Computed properties of In6P2As3Sb (Cm)

In6P2As3Sb was built from Al6P2As3Sb (Cm; itself made from AlAs by substitution) by replacing Al by In.

We optimised the atoms and lattice with plane-wave r2SCAN in our DFT code, keeping the symmetry. We then ran the hybrid HSE06 (VASP) on the result. For comparison we relaxed it with PBE (our DFT code).

Computing times, on virtual CPUs of a shared Intel Xeon (Granite Rapids) server
Method | k-points | One run
r2SCAN (our DFT code) | 5×5×4 | 4.2 min on 2 CPUs
r2SCAN (VASP) | 5×5×4 | not given
PBE (our DFT code) | 5×5×4 | 4.9 min on 1 CPU
HSE06 (VASP) | 3×3×2 | not given
One run is the wall time to compute the 12-atom cell from scratch, at fixed geometry with those k-points, plus any analysis of its bands, orbitals and charges, which differs between methods.

The formation energy's elemental references include orthorhombic P.

data_In6P2As3Sb
_symmetry_space_group_name_H-M 'Cm'
_symmetry_Int_Tables_number 8
_cell_length_a 7.469
_cell_length_b 12.937
_cell_length_c 7.094
_cell_angle_alpha 90
_cell_angle_beta 90
_cell_angle_gamma 90
loop_
_atom_site_label
_atom_site_fract_x
_atom_site_fract_y
_atom_site_fract_z
In1 0.3366 0.3295 0.001
In2 0.159 0.1748 0.4859
In3 0.3249 0 0.023
In4 0.6838 0 0.4973
P1 0.1638 0.1691 0.1236
As1 0.3351 0.3319 0.6261
As2 0.6708 0 0.124
Sb1 0.3315 0 0.6265

At 0 K, PBE finds no imaginary vibration at the zone centre.

Property | r2SCAN | HSE06 | PBE
Band gap (eV) | 0.20 | 0.49 | 0.00
Formation energy (eV/atom) | −0.337 | n/a | −0.197
Volume per atom (Å³) | 28.56 | n/a | 29.55
Bulk modulus (GPa) | n/a | n/a | 49

The r2SCAN gap is so narrow that the bands may be crossed or inverted.